Crystal record: WSBr (F-43m)

The starting structure is that of MoSBr (F-43m), with Mo replaced by W.

Method
We optimised the atoms and lattice with plane-wave PBE in Quantum ESPRESSO, keeping the symmetry. We then ran the hybrid HSE06@PBE (GPAW) and LDA (GPAW) on the result. For comparison we relaxed it with the machine-learned potential PET-OMat-S.

Computing times, on virtual CPUs of a shared server
Method | k-points | One run
PBE (Quantum ESPRESSO) | 5×5×5 | not given
LDA (GPAW) | 5×5×5 | 2.1 min on 2 CPUs
HSE06@PBE (GPAW) | 3×3×3 | 2.6 min on 4 CPUs
PET-OMat-S | n/a | under 1 s on 1 CPU
One run is the wall time to compute the 12-atom cell from scratch, at fixed geometry with those k-points, plus any analysis of its bands, orbitals and charges, which differs between methods.

The HSE06@PBE k-mesh misses a band edge, which was reached by a step of 0.21 eV along the PBE bands. Spin-orbit coupling is left out of the properties listed below, though the crystal holds W. The formation energy's elemental references include the Br2 molecule and the S8 molecule.

Structure
Cubic, F-43m (No. 216), with a = 10.056 Å
S 16e (0.1172, 0.1172, 0.6172)
Br 16e (0.1206, 0.1206, 0.1206)
W 16e (0.1524, 0.1524, 0.8476)

Stability
At 0 K, PET-OMat-S finds no imaginary vibration at the zone centre.

Properties
Property | Method and value
Band gap (eV) | PBE gives 0.91, HSE06@PBE gives 1.78, LDA gives 0.79
Formation energy (eV/atom) | PBE gives −0.624, PET-OMat-S gives −0.623
Volume per atom (Å³) | PBE gives 21.19, PET-OMat-S gives 21.50
Bulk modulus (GPa) | PET-OMat-S gives 48
Harmonic-mean electron mass (m_e) | LDA gives 0.699
Shear modulus (GPa) | PET-OMat-S gives 28
Debye temperature from elasticity (K) | PET-OMat-S gives 228

In PBE the gap is direct; the valence edge is mainly W d; the conduction edge is mainly W d.